Relaxed structures: MgCd2S2Te

Films of MgCd2S2Te with (11-20) faces were cut to different thicknesses. Each has the bulk's composition, and bare surfaces. Indices refer to the conventional cell of the ordered crystal (P3m1). The in-plane lattice was held at the bulk's, and all atoms relaxed.

MgCd2S2Te (P3m1), relaxed in HSE06:
{"group": "P3m1", "cell": {"a": 4.265, "c": 10.55}, "sites": [["Cd", "1a", 0, 0, 0.9771], ["Cd", "1c", "2/3", "1/3", 0.663], ["Mg", "1b", "1/3", "2/3", 0.3592], ["S", "1a", 0, 0, 0.7365], ["S", "1c", "2/3", "1/3", 0.42], ["Te", "1b", "1/3", "2/3", 0.0941]]}

The (11-20) surface of MgCd2S2Te (P3m1), 4.2 Å film, relaxed in HSE06:
12
Lattice="10.5495 0 0 0 7.3877 0 0 0 15.1187" pbc="T T F"
Te 9.494 1.478 5.981
S 2.518 3.962 6.454
S 6.035 6.239 6.605
Mg 7.105 0.88 7.223
Cd 0.186 3.621 7.237
Cd 3.672 5.983 7.283
Cd 3.672 2.29 7.836
Mg 7.105 4.574 7.895
Cd 0.186 7.315 7.882
S 6.035 2.545 8.513
S 2.518 0.269 8.664
Te 9.494 5.172 9.138

The (11-20) surface of MgCd2S2Te (P3m1), 4.2 Å film, relaxed in PBEsol:
12
Lattice="10.44 0 0 0 7.3357 0 0 0 15.1187" pbc="T T F"
Te 9.374 1.547 5.99
S 2.493 3.924 6.455
S 5.968 6.154 6.546
Mg 7.045 0.809 7.288
Cd 0.19 3.642 7.286
Cd 3.64 5.932 7.291
Cd 3.64 2.264 7.828
Mg 7.045 4.477 7.83
Cd 0.19 7.31 7.832
S 5.968 2.486 8.572
S 2.493 0.256 8.664
Te 9.374 5.214 9.129

The (11-20) surface of MgCd2S2Te (P3m1), 4.2 Å film, relaxed in r2SCAN:
12
Lattice="10.5391 0 0 0 7.384 0 0 0 15.1187" pbc="T T F"
Te 9.491 1.473 5.969
S 2.512 3.972 6.44
S 6.026 6.237 6.609
Mg 7.102 0.879 7.223
Cd 0.189 3.607 7.25
Cd 3.663 5.984 7.301
Cd 3.663 2.292 7.818
Mg 7.102 4.571 7.895
Cd 0.189 7.299 7.869
S 6.026 2.545 8.51
S 2.512 0.28 8.679
Te 9.491 5.165 9.15

The (11-20) surface of MgCd2S2Te (P3m1), 6.4 Å film, relaxed in HSE06:
18
Lattice="10.5495 0 0 0 7.3877 0 0 0 17.2374" pbc="T T F"
Te 9.6 1.144 6.051
S 2.762 3.752 6.45
S 6.052 6.273 6.613
Cd 0.323 3.475 6.719
Mg 6.988 1.059 6.916
Cd 3.622 6.009 6.948
S 2.537 0.191 8.619
Cd 10.475 0.273 8.619
Cd 3.488 2.599 8.619
S 6.105 2.575 8.619
Mg 6.736 5.034 8.619
Te 9.545 5.007 8.619
Mg 6.988 1.059 10.322
Cd 3.622 6.009 10.289
Cd 0.323 3.475 10.518
S 6.052 6.273 10.624
S 2.762 3.752 10.787
Te 9.6 1.144 11.187

The (11-20) surface of MgCd2S2Te (P3m1), 6.4 Å film, relaxed in PBEsol:
18
Lattice="10.44 0 0 0 7.3357 0 0 0 17.2374" pbc="T T F"
Te 9.526 1.127 6.053
S 2.746 3.718 6.45
S 5.983 6.213 6.591
Cd 0.33 3.435 6.779
Mg 6.917 1.05 6.926
Cd 3.579 5.956 7.003
S 2.497 0.212 8.619
Cd 10.352 0.307 8.619
Cd 3.441 2.599 8.619
S 6.027 2.565 8.619
Mg 6.645 5.008 8.619
Te 9.447 4.998 8.619
Cd 3.579 5.956 10.234
Mg 6.917 1.05 10.311
Cd 0.33 3.435 10.458
S 5.983 6.213 10.646
S 2.746 3.718 10.788
Te 9.526 1.127 11.184

The (11-20) surface of MgCd2S2Te (P3m1), 6.4 Å film, relaxed in r2SCAN:
18
Lattice="10.5391 0 0 0 7.384 0 0 0 17.2374" pbc="T T F"
Te 9.592 1.141 6.038
S 2.771 3.745 6.442
S 6.042 6.268 6.614
Cd 0.334 3.458 6.741
Mg 6.977 1.059 6.91
Cd 3.613 6.002 6.973
S 2.52 0.207 8.619
Cd 10.446 0.297 8.619
Cd 3.486 2.606 8.619
S 6.103 2.574 8.619
Mg 6.73 5.029 8.619
Te 9.541 5.012 8.619
Mg 6.977 1.059 10.328
Cd 3.613 6.002 10.264
Cd 0.334 3.458 10.497
S 6.042 6.268 10.623
S 2.771 3.745 10.796
Te 9.592 1.141 11.199

The (11-20) surface of MgCd2S2Te (P3m1), 8.5 Å film, relaxed in HSE06:
24
Lattice="10.5495 0 0 0 7.3877 0 0 0 19.3561" pbc="T T F"
Te 9.572 1.187 5.892
S 2.735 3.766 6.436
S 6.083 6.248 6.665
Cd 0.302 3.44 6.785
Mg 7.079 0.992 7.089
Cd 3.673 5.954 7.082
Cd 0.072 0.175 8.288
Cd 3.488 2.553 8.506
Mg 6.758 4.955 8.58
S 2.615 0.146 8.704
S 6.083 2.529 8.696
Te 9.561 4.994 8.668
Te 9.561 1.3 10.688
S 2.615 3.84 10.652
S 6.083 6.223 10.66
Mg 6.758 1.261 10.776
Cd 3.488 6.247 10.85
Cd 0.072 3.869 11.068
Cd 3.673 2.26 12.274
Mg 7.079 4.685 12.267
Cd 0.302 7.134 12.571
S 6.083 2.554 12.691
S 2.735 0.072 12.92
Te 9.572 4.88 13.464

The (11-20) surface of MgCd2S2Te (P3m1), 8.5 Å film, relaxed in PBEsol:
24
Lattice="10.44 0 0 0 7.3357 0 0 0 19.3561" pbc="T T F"
Te 9.492 1.188 5.892
S 2.712 3.735 6.453
S 6.016 6.185 6.635
Cd 0.307 3.399 6.873
Mg 7.023 0.964 7.131
Cd 3.637 5.899 7.148
Cd 0.071 0.197 8.276
Cd 3.441 2.545 8.521
Mg 6.671 4.915 8.569
S 2.581 0.157 8.722
S 6.005 2.508 8.719
Te 9.465 4.985 8.701
S 2.581 3.825 10.634
S 6.005 6.176 10.638
Te 9.465 1.317 10.655
Mg 6.671 1.248 10.787
Cd 3.441 6.213 10.835
Cd 0.071 3.865 11.08
Cd 3.637 2.232 12.208
Mg 7.023 4.632 12.225
Cd 0.307 7.067 12.484
S 6.016 2.517 12.721
S 2.712 0.068 12.903
Te 9.492 4.856 13.465

The (11-20) surface of MgCd2S2Te (P3m1), 8.5 Å film, relaxed in r2SCAN:
24
Lattice="10.5391 0 0 0 7.384 0 0 0 19.3561" pbc="T T F"
Te 9.564 1.187 5.876
S 2.74 3.758 6.426
S 6.07 6.242 6.669
Cd 0.313 3.42 6.812
Mg 7.07 0.989 7.08
Cd 3.662 5.941 7.115
Cd 0.067 0.191 8.28
Cd 3.486 2.559 8.507
Mg 6.751 4.95 8.582
S 2.607 0.156 8.717
S 6.08 2.526 8.695
Te 9.555 5 8.669
S 2.607 3.848 10.639
Te 9.555 1.308 10.687
S 6.08 6.218 10.661
Mg 6.751 1.258 10.774
Cd 3.486 6.251 10.849
Cd 0.067 3.883 11.076
Cd 3.662 2.249 12.241
Mg 7.07 4.681 12.276
Cd 0.313 7.112 12.544
S 6.07 2.55 12.687
S 2.74 0.066 12.93
Te 9.564 4.879 13.481

The (11-20) surface of MgCd2S2Te (P3m1), 10.6 Å film, relaxed in HSE06:
30
Lattice="10.5495 0 0 0 7.3877 0 0 0 21.4748" pbc="T T F"
Te 9.576 1.127 5.875
S 2.805 3.72 6.452
Cd 0.364 3.379 6.645
S 6.108 6.251 6.746
Mg 7.095 1.009 7.098
Cd 3.692 5.935 7.069
Cd 0.037 0.153 8.322
Te 9.569 4.949 8.473
Cd 3.511 2.552 8.58
S 2.593 0.147 8.655
S 6.099 2.541 8.714
Mg 6.766 4.97 8.691
Te 9.544 1.236 10.737
Mg 6.725 1.262 10.737
Cd 0.175 3.792 10.737
S 2.73 3.786 10.737
S 6.03 6.224 10.737
Cd 3.422 6.27 10.737
S 2.593 0.147 12.82
S 6.099 2.541 12.76
Mg 6.766 4.97 12.784
Cd 3.511 2.552 12.895
Te 9.569 4.949 13.002
Cd 0.037 0.153 13.153
Mg 7.095 1.009 14.377
Cd 3.692 5.935 14.406
S 6.108 6.251 14.729
Cd 0.364 3.379 14.829
S 2.805 3.72 15.023
Te 9.576 1.127 15.599

The (11-20) surface of MgCd2S2Te (P3m1), 10.6 Å film, relaxed in PBEsol:
30
Lattice="10.44 0 0 0 7.3357 0 0 0 21.4748" pbc="T T F"
Te 9.511 1.109 5.889
S 2.792 3.692 6.475
Cd 0.377 3.334 6.727
S 6.045 6.186 6.732
Mg 7.043 0.985 7.132
Cd 3.654 5.885 7.149
Cd 0.031 0.174 8.338
Te 9.472 4.931 8.494
Cd 3.465 2.546 8.599
S 2.557 0.163 8.683
S 6.023 2.524 8.721
Mg 6.679 4.936 8.7
Te 9.442 1.236 10.737
Mg 6.63 1.254 10.737
Cd 0.171 3.773 10.737
S 2.7 3.762 10.737
Cd 3.365 6.227 10.737
S 5.945 6.181 10.737
S 2.557 0.163 12.792
S 6.023 2.524 12.754
Mg 6.679 4.936 12.775
Cd 3.465 2.546 12.875
Te 9.472 4.931 12.981
Cd 0.031 0.174 13.137
Mg 7.043 0.985 14.343
Cd 3.654 5.885 14.326
Cd 0.377 3.334 14.748
S 6.045 6.186 14.743
S 2.792 3.692 15
Te 9.511 1.109 15.586

The (11-20) surface of MgCd2S2Te (P3m1), 10.6 Å film, relaxed in r2SCAN:
30
Lattice="10.5391 0 0 0 7.384 0 0 0 21.4748" pbc="T T F"
Te 9.568 1.123 5.861
S 2.813 3.711 6.446
Cd 0.375 3.357 6.669
S 6.095 6.245 6.749
Mg 7.084 1.008 7.09
Cd 3.681 5.922 7.102
Cd 0.028 0.167 8.315
Te 9.564 4.95 8.472
Cd 3.509 2.558 8.584
S 2.582 0.16 8.662
S 6.096 2.539 8.714
Mg 6.759 4.966 8.692
Te 9.535 1.239 10.737
Mg 6.714 1.26 10.737
Cd 0.181 3.795 10.737
S 2.735 3.79 10.737
S 6.024 6.22 10.737
Cd 3.415 6.275 10.737
S 2.582 0.16 12.813
S 6.096 2.539 12.761
Mg 6.759 4.966 12.783
Cd 3.509 2.558 12.891
Te 9.564 4.95 13.003
Cd 0.028 0.167 13.16
Mg 7.084 1.008 14.385
Cd 3.681 5.922 14.373
S 6.095 6.245 14.726
Cd 0.375 3.357 14.806
S 2.813 3.711 15.029
Te 9.568 1.123 15.614
